Relaxed structures: Rb2ThSnS4

In Rb2ThSnS4, every Rb atom was replaced by Na, K, Cs or Tl. Each began in the structure of Rb2ThSnS4, and the atoms and the lattice relaxed within its symmetry.

Rb2ThSnS4 (P2/m), relaxed in HISS+SOC:
{"group": "P2/m", "cell": {"a": 7.378, "b": 4.225, "c": 7.94, "beta": 107.49}, "sites": [["Rb", "1a", 0, 0, 0], ["Rb", "1e", 0.5, 0.5, 0], ["S", "2m", 0.2203, 0, 0.6963], ["S", "2n", 0.2501, 0.5, 0.3036], ["Sn", "1g", 0.5, 0, 0.5], ["Th", "1f", 0, 0.5, 0.5]]}

Na2ThSnS4 (P2/m), relaxed in PBEsol:
{"group": "P2/m", "cell": {"a": 6.886, "b": 4.111, "c": 7.189, "beta": 109.51}, "sites": [["Na", "1a", 0, 0, 0], ["Na", "1f", 0, 0.5, 0.5], ["S", "2m", 0.2688, 0, 0.7651], ["S", "2n", 0.2674, 0.5, 0.242], ["Sn", "1g", 0.5, 0, 0.5], ["Th", "1e", 0.5, 0.5, 0]]}

Na2ThSnS4 (P2/m), relaxed in r2SCAN:
{"group": "P2/m", "cell": {"a": 6.96, "b": 4.147, "c": 7.238, "beta": 109.49}, "sites": [["Na", "1a", 0, 0, 0], ["Na", "1f", 0, 0.5, 0.5], ["S", "2m", 0.2668, 0, 0.7652], ["S", "2n", 0.2662, 0.5, 0.2407], ["Sn", "1g", 0.5, 0, 0.5], ["Th", "1e", 0.5, 0.5, 0]]}

Na2ThSnS4 (P2/m), relaxed in r2SCAN+SOC:
{"group": "P2/m", "cell": {"a": 6.962, "b": 4.144, "c": 7.237, "beta": 109.48}, "sites": [["Na", "1a", 0, 0, 0], ["Na", "1f", 0, 0.5, 0.5], ["S", "2m", 0.2668, 0, 0.7653], ["S", "2n", 0.2661, 0.5, 0.2405], ["Sn", "1g", 0.5, 0, 0.5], ["Th", "1e", 0.5, 0.5, 0]]}

Na2ThSnS4 (P2/m), relaxed in HISS+SOC:
{"group": "P2/m", "cell": {"a": 6.981, "b": 4.133, "c": 7.218, "beta": 109.35}, "sites": [["Na", "1a", 0, 0, 0], ["Na", "1f", 0, 0.5, 0.5], ["S", "2m", 0.2689, 0, 0.7662], ["S", "2n", 0.2685, 0.5, 0.2415], ["Sn", "1g", 0.5, 0, 0.5], ["Th", "1e", 0.5, 0.5, 0]]}

K2ThSnS4 (P2/m), relaxed in HSE06:
{"group": "P2/m", "cell": {"a": 7.35, "b": 4.21, "c": 7.658, "beta": 108.03}, "sites": [["K", "1a", 0, 0, 0], ["K", "1e", 0.5, 0.5, 0], ["S", "2m", 0.2233, 0, 0.7053], ["S", "2n", 0.2471, 0.5, 0.294], ["Sn", "1g", 0.5, 0, 0.5], ["Th", "1f", 0, 0.5, 0.5]]}

K2ThSnS4 (P2/m), relaxed in PBEsol:
{"group": "P2/m", "cell": {"a": 7.292, "b": 4.174, "c": 7.539, "beta": 108.14}, "sites": [["K", "1a", 0, 0, 0], ["K", "1e", 0.5, 0.5, 0], ["S", "2m", 0.2249, 0, 0.7062], ["S", "2n", 0.248, 0.5, 0.2926], ["Sn", "1g", 0.5, 0, 0.5], ["Th", "1f", 0, 0.5, 0.5]]}

K2ThSnS4 (P2/m), relaxed in r2SCAN+SOC:
{"group": "P2/m", "cell": {"a": 7.36, "b": 4.216, "c": 7.629, "beta": 108.12}, "sites": [["K", "1a", 0, 0, 0], ["K", "1e", 0.5, 0.5, 0], ["S", "2m", 0.2244, 0, 0.707], ["S", "2n", 0.247, 0.5, 0.2923], ["Sn", "1g", 0.5, 0, 0.5], ["Th", "1f", 0, 0.5, 0.5]]}

K2ThSnS4 (P2/m), relaxed in HISS+SOC:
{"group": "P2/m", "cell": {"a": 7.335, "b": 4.2, "c": 7.642, "beta": 108.03}, "sites": [["K", "1a", 0, 0, 0], ["K", "1e", 0.5, 0.5, 0], ["S", "2m", 0.2239, 0, 0.7059], ["S", "2n", 0.2476, 0.5, 0.2938], ["Sn", "1g", 0.5, 0, 0.5], ["Th", "1f", 0, 0.5, 0.5]]}

Cs2ThSnS4 (P2/m), relaxed in PBEsol:
{"group": "P2/m", "cell": {"a": 7.363, "b": 4.219, "c": 8.205, "beta": 106.94}, "sites": [["Cs", "1a", 0, 0, 0], ["Cs", "1e", 0.5, 0.5, 0], ["S", "2m", 0.2171, 0, 0.686], ["S", "2n", 0.2533, 0.5, 0.3129], ["Sn", "1g", 0.5, 0, 0.5], ["Th", "1f", 0, 0.5, 0.5]]}

Cs2ThSnS4 (P2/m), relaxed in r2SCAN+SOC:
{"group": "P2/m", "cell": {"a": 7.44, "b": 4.265, "c": 8.359, "beta": 106.8}, "sites": [["Cs", "1a", 0, 0, 0], ["Cs", "1e", 0.5, 0.5, 0], ["S", "2m", 0.216, 0, 0.6851], ["S", "2n", 0.2528, 0.5, 0.3144], ["Sn", "1g", 0.5, 0, 0.5], ["Th", "1f", 0, 0.5, 0.5]]}

Cs2ThSnS4 (P2/m), relaxed in HISS+SOC:
{"group": "P2/m", "cell": {"a": 7.415, "b": 4.249, "c": 8.314, "beta": 106.84}, "sites": [["Cs", "1a", 0, 0, 0], ["Cs", "1e", 0.5, 0.5, 0], ["S", "2m", 0.2162, 0, 0.6858], ["S", "2n", 0.2529, 0.5, 0.3141], ["Sn", "1g", 0.5, 0, 0.5], ["Th", "1f", 0, 0.5, 0.5]]}

Tl2ThSnS4 (P2/m), relaxed in PBEsol:
{"group": "P2/m", "cell": {"a": 7.21, "b": 4.148, "c": 7.582, "beta": 107.95}, "sites": [["S", "2m", 0.226, 0, 0.7055], ["S", "2n", 0.2503, 0.5, 0.2924], ["Sn", "1g", 0.5, 0, 0.5], ["Th", "1f", 0, 0.5, 0.5], ["Tl", "1a", 0, 0, 0], ["Tl", "1e", 0.5, 0.5, 0]]}

Tl2ThSnS4 (P2/m), relaxed in r2SCAN+SOC:
{"group": "P2/m", "cell": {"a": 7.287, "b": 4.195, "c": 7.725, "beta": 107.81}, "sites": [["S", "2m", 0.2247, 0, 0.7036], ["S", "2n", 0.2503, 0.5, 0.2948], ["Sn", "1g", 0.5, 0, 0.5], ["Th", "1f", 0, 0.5, 0.5], ["Tl", "1a", 0, 0, 0], ["Tl", "1e", 0.5, 0.5, 0]]}

Tl2ThSnS4 (P2/m), relaxed in HISS+SOC:
{"group": "P2/m", "cell": {"a": 7.27, "b": 4.182, "c": 7.719, "beta": 107.76}, "sites": [["S", "2m", 0.2243, 0, 0.7033], ["S", "2n", 0.2505, 0.5, 0.2953], ["Sn", "1g", 0.5, 0, 0.5], ["Th", "1f", 0, 0.5, 0.5], ["Tl", "1a", 0, 0, 0], ["Tl", "1e", 0.5, 0.5, 0]]}

K2ThSnS4 (P2/m), held on the lattice of Rb2ThSnS4, relaxed in HSE06:
{"group": "P2/m", "cell": {"a": 7.397, "b": 4.238, "c": 7.963, "beta": 107.49}, "sites": [["K", "1a", 0, 0, 0], ["K", "1e", 0.5, 0.5, 0], ["S", "2m", 0.2198, 0, 0.6995], ["S", "2n", 0.2464, 0.5, 0.2988], ["Sn", "1g", 0.5, 0, 0.5], ["Th", "1f", 0, 0.5, 0.5]]}

K2ThSnS4 (P2/m), held on the lattice of Rb2ThSnS4, relaxed in PBEsol:
{"group": "P2/m", "cell": {"a": 7.334, "b": 4.199, "c": 7.838, "beta": 107.59}, "sites": [["K", "1a", 0, 0, 0], ["K", "1e", 0.5, 0.5, 0], ["S", "2m", 0.2213, 0, 0.7005], ["S", "2n", 0.2474, 0.5, 0.2972], ["Sn", "1g", 0.5, 0, 0.5], ["Th", "1f", 0, 0.5, 0.5]]}

K2ThSnS4 (P2/m), held on the lattice of Rb2ThSnS4, relaxed in r2SCAN:
{"group": "P2/m", "cell": {"a": 7.407, "b": 4.246, "c": 7.954, "beta": 107.53}, "sites": [["K", "1a", 0, 0, 0], ["K", "1e", 0.5, 0.5, 0], ["S", "2m", 0.2207, 0, 0.701], ["S", "2n", 0.2463, 0.5, 0.2973], ["Sn", "1g", 0.5, 0, 0.5], ["Th", "1f", 0, 0.5, 0.5]]}

K2ThSnS4 (P2/m), held on the lattice of Rb2ThSnS4, relaxed in r2SCAN+SOC:
{"group": "P2/m", "cell": {"a": 7.406, "b": 4.243, "c": 7.954, "beta": 107.52}, "sites": [["K", "1a", 0, 0, 0], ["K", "1e", 0.5, 0.5, 0], ["S", "2m", 0.2206, 0, 0.701], ["S", "2n", 0.2463, 0.5, 0.2973], ["Sn", "1g", 0.5, 0, 0.5], ["Th", "1f", 0, 0.5, 0.5]]}

K2ThSnS4 (P2/m), held on the lattice of Rb2ThSnS4, relaxed in HISS+SOC:
{"group": "P2/m", "cell": {"a": 7.378, "b": 4.225, "c": 7.941, "beta": 107.49}, "sites": [["K", "1a", 0, 0, 0], ["K", "1e", 0.5, 0.5, 0], ["S", "2m", 0.2205, 0, 0.7003], ["S", "2n", 0.2471, 0.5, 0.2986], ["Sn", "1g", 0.5, 0, 0.5], ["Th", "1f", 0, 0.5, 0.5]]}
